Relaxed structures: BS

In BS, every S atom was replaced by Se or Te. Each began in the structure of BS, and the atoms and the lattice relaxed within its symmetry.

BS (R-3m), relaxed in r2SCAN+D3(BJ) (VASP):
{"group": "R-3m", "cell": {"a": 3.043, "c": 20.231}, "sites": [["B", "6c", 0, 0, 0.0419], ["S", "6c", 0, 0, 0.2503]]}

BS (R-3m), relaxed in r2SCAN+D4 (VASP):
{"group": "R-3m", "cell": {"a": 3.045, "c": 20.355}, "sites": [["B", "6c", 0, 0, 0.0417], ["S", "6c", 0, 0, 0.2507]]}

BSe (R-3m), relaxed in r2SCAN+D3(BJ) (VASP):
{"group": "R-3m", "cell": {"a": 3.251, "c": 21.197}, "sites": [["B", "6c", 0, 0, 0.0396], ["Se", "6c", 0, 0, 0.2504]]}

BTe (R-3m), relaxed in rev-vdW-DF2 (VASP):
{"group": "R-3m", "cell": {"a": 3.583, "c": 22.316}, "sites": [["B", "6c", 0, 0, 0.0375], ["Te", "6c", 0, 0, 0.2494]]}

BTe (R-3m), relaxed in r2SCAN+D4 (VASP):
{"group": "R-3m", "cell": {"a": 3.57, "c": 22.685}, "sites": [["B", "6c", 0, 0, 0.0369], ["Te", "6c", 0, 0, 0.2513]]}

BSe (R-3m), held on the lattice of BS, relaxed in rev-vdW-DF2 (VASP):
{"group": "R-3m", "cell": {"a": 3.051, "c": 20.242}, "sites": [["B", "6c", 0, 0, 0.0411], ["Se", "6c", 0, 0, 0.244]]}

BSe (R-3m), held on the lattice of BS, relaxed in r2SCAN+D4 (VASP) (doubtful: a control may not isolate what it is meant to, or may not be quite as described):
{"group": "R-3m", "cell": {"a": 3.045, "c": 20.512}, "sites": [["B", "6c", 0, 0, 0.0407], ["Se", "6c", 0, 0, 0.2459]]}
